Relaxed structures: Ca2Rh3NiGa4

One point defect at a time was put into Ca2Rh3NiGa4: Ga-on-Rh antisite (4-fold site); Ca interstitial. The perfect cell has 30 atoms. Its lattice was held, and the atoms relaxed.

A neutral Ga-on-Rh antisite (4-fold site) in Ca2Rh3NiGa4 (P-4m2), 30-atom cell, relaxed in r2SCAN:
{"group": "C222", "cell": {"a": 5.864, "b": 17.593, "c": 10.234}, "sites": [["Ca", "4k", 0.25, 0.25, 0.242], ["Ca", "8l", 0.2491, 0.0841, 0.7535], ["Ga", "2a", 0, 0, 0], ["Ga", "2c", 0, 0.5, 0.5], ["Ga", "2d", 0, 0, 0.5], ["Ga", "4h", 0, 0.1684, 0.5], ["Ga", "4h", 0, 0.3315, 0.5], ["Ga", "4k", 0.25, 0.25, 0.8791], ["Ga", "8l", 0.2434, 0.4162, 0.1287], ["Ni", "2b", 0, 0.5, 0], ["Ni", "4g", 0, 0.1652, 0], ["Rh", "4g", 0, 0.3346, 0], ["Rh", "4k", 0.25, 0.25, 0.6371], ["Rh", "8l", 0.2496, 0.4157, 0.3689]]}

A neutral Ga-on-Rh antisite (4-fold site) in Ca2Rh3NiGa4 (P-4m2), 30-atom cell, relaxed in PBEsol:
{"group": "C222", "cell": {"a": 5.814, "b": 17.442, "c": 10.252}, "sites": [["Ca", "4k", 0.25, 0.25, 0.2428], ["Ca", "8l", 0.249, 0.0839, 0.7534], ["Ga", "2a", 0, 0, 0], ["Ga", "2c", 0, 0.5, 0.5], ["Ga", "2d", 0, 0, 0.5], ["Ga", "4h", 0, 0.168, 0.5], ["Ga", "4h", 0, 0.332, 0.5], ["Ga", "4k", 0.25, 0.25, 0.8769], ["Ga", "8l", 0.2432, 0.416, 0.1292], ["Ni", "2b", 0, 0.5, 0], ["Ni", "4g", 0, 0.1655, 0], ["Rh", "4g", 0, 0.3341, 0], ["Rh", "4k", 0.25, 0.25, 0.6372], ["Rh", "8l", 0.2498, 0.4159, 0.3675]]}

A neutral Ca interstitial in Ca2Rh3NiGa4 (P-4m2), 30-atom cell, relaxed in r2SCAN:
31
Lattice="-4.1468 -4.1468 0 -8.2936 4.1468 0 0 0 -10.2345" pbc="T T T"
Rh -5.946 -2.073 -10.202
Ni -3.957 -0.154 -10.187
Ni -12.28 0.074 -10.188
Rh -10.205 2.132 -10.153
Rh -6.06 1.997 -10.07
Ni -7.977 0.009 -9.96
Ga -1.929 0.037 -8.941
Ga -5.921 -0.075 -8.834
Ga -10.264 0.01 -8.828
Ca -4.068 -2.169 -7.699
Ca -8.273 -1.998 -7.732
Ca -8.206 2.017 -7.716
Rh -2.491 0.073 -6.601
Rh -6.104 -0.207 -6.44
Rh -10.495 -0.07 -6.391
Ga -0.417 -0.043 -5.426
Ga -2.168 -1.969 -5.275
Ga -8.28 -0.081 -5.215
Ga -6.311 1.852 -5.189
Ga -6.438 -2.146 -4.976
Ga -4.241 0.126 -4.873
Rh -4.258 -2.082 -3.859
Rh -8.487 1.902 -3.763
Ca -10.942 -0.075 -3.575
Rh -8.497 -1.929 -3.547
Ca -2.021 -0.03 -2.491
Ca -6.136 -0.035 -2.381
Ca -9.668 0.036 -1.456
Ga -3.955 -2.147 -1.391
Ga -8.047 2.277 -1.254
Ga -3.93 1.914 -1.084

A neutral Ca interstitial in Ca2Rh3NiGa4 (P-4m2), 30-atom cell, relaxed in PBEsol:
31
Lattice="-4.1111 -4.1111 0 -8.2222 4.1111 0 0 0 -10.2516" pbc="T T T"
Rh -5.891 -2.057 -10.223
Ni -3.916 -0.153 -10.212
Ni -12.194 0.069 -10.188
Rh -10.11 2.137 -10.167
Rh -6.016 1.974 -10.093
Ni -7.899 0.016 -9.999
Ga -10.168 0.016 -8.853
Ga -1.926 0.049 -8.91
Ga -5.857 -0.078 -8.834
Ca -8.195 -1.969 -7.76
Ca -4.025 -2.16 -7.714
Ca -8.129 1.996 -7.737
Rh -2.504 0.077 -6.584
Rh -6.014 -0.221 -6.451
Rh -10.405 -0.081 -6.423
Ga -0.407 -0.051 -5.437
Ga -2.155 -1.969 -5.294
Ga -8.202 -0.083 -5.26
Ga -6.258 1.833 -5.212
Ga -6.387 -2.123 -4.963
Ga -4.211 0.132 -4.827
Rh -4.213 -2.084 -3.854
Rh -8.421 1.869 -3.769
Ca -10.822 -0.095 -3.598
Rh -8.44 -1.877 -3.538
Ca -1.998 -0.028 -2.498
Ca -6.091 -0.032 -2.377
Ga -3.912 -2.135 -1.403
Ca -9.626 0.052 -1.446
Ga -7.979 2.263 -1.284
Ga -3.901 1.91 -1.098
